MgHg2Se3 (Cmc21)

This crystal was derived from MgHg2Te3 (Cmc21) by replacing Te by Se.

Method
Structure relaxed by r2SCAN in our DFT code. Relaxed separately: PBEsol (our DFT code).

Computing times, on virtual CPUs of a shared AMD EPYC server
Method | k-points | One run
r2SCAN (our DFT code) | 4×4×4 | 2.4 min on 1 CPU
PBEsol (our DFT code) | 4×4×4 | 90 s on 1 CPU
GLLB-SC (GPAW) | 4×4×4 | not given
MVS (VASP) | 4×4×4 | not given
Hartree-Fock (VASP) | 2×2×2 | not given
HSE06 (our DFT code) | 3×3×3 | 2 min on 2 CPUs
G0W0@PBEsol (VASP) | 2×2×2 | not given
evGW@r2SCAN (VASP) | 2×2×2 | not given
One run is the wall time to compute the 12-atom cell from scratch, at fixed geometry with those k-points, plus any analysis of its bands, orbitals and charges, which differs between methods. Semilocal runs correct the energies, forces and stresses of HSE06 (our DFT code) for a coarse k-mesh, and a single run's time leaves them out.

Spin-orbit coupling is left out of the properties listed below, though the crystal holds Hg. For the thermal conductivity, force constants were fitted to randomly displaced supercells, with k-meshes of their own, for the phonons' Boltzmann equation with three-phonon, four-phonon and isotope scattering. The crystal is perfect, ordered and at its 0 K volume, and conduction and scattering by electrons are left out. With r2SCAN or PBEsol, half of about 90 measured crystals came within a fifth and nine in ten within a factor of 2, not counting the softest and most anharmonic, for which no value is given. Heat that tunnels between modes is added, by Wigner's formula. A random alloy can conduct several times less than an ordered one, and tens of times less if its masses differ widely. A learned potential lacks long-range dipole forces, and is typically 10 to 25% from DFT.

Structure
The crystal is orthorhombic (Cmc21). Its primitive cell in extended XYZ format, in Å:
12
Lattice="6.4579 -3.734 0 6.4579 3.734 0 0 0 7.0686" pbc="T T T"
Mg 6.458 2.498 7.066
Mg 6.458 -2.498 3.532
Se 6.458 2.583 4.494
Se 6.458 -2.583 0.959
Se 8.546 1.261 0.862
Se 4.37 -1.261 4.397
Se 4.37 1.261 0.862
Se 8.546 -1.261 4.397
Hg 8.598 1.277 3.544
Hg 4.318 -1.277 0.01
Hg 4.318 1.277 3.544
Hg 8.598 -1.277 0.01

Properties
Method | Band gap (eV) | Formation energy (eV/atom) | Volume per atom (Å³) | Mean lattice thermal conductivity at 300 K (W/(m K))
r2SCAN | 0.66 | −0.646 | 28.41 | 0.551
PBEsol | 0.22 | −0.529 | 27.90 | 0.710

In r2SCAN the gap is direct; the valence edge is mainly Se p; the conduction edge is mainly Hg s and Se s. evGW@r2SCAN tends to overestimate gaps. The self-consistent evGW@r2SCAN in the program VASP gives a band gap of 1.11 eV. Hartree-Fock typically makes a semiconductor's gap 5.9 eV too wide. Hartree-Fock in the program VASP disagrees on the band gap, giving 7.09 eV. MVS in the program VASP disagrees on the band gap, giving 1.62 eV.

Stability
At 0 K, r2SCAN finds no imaginary vibration at the zone centre.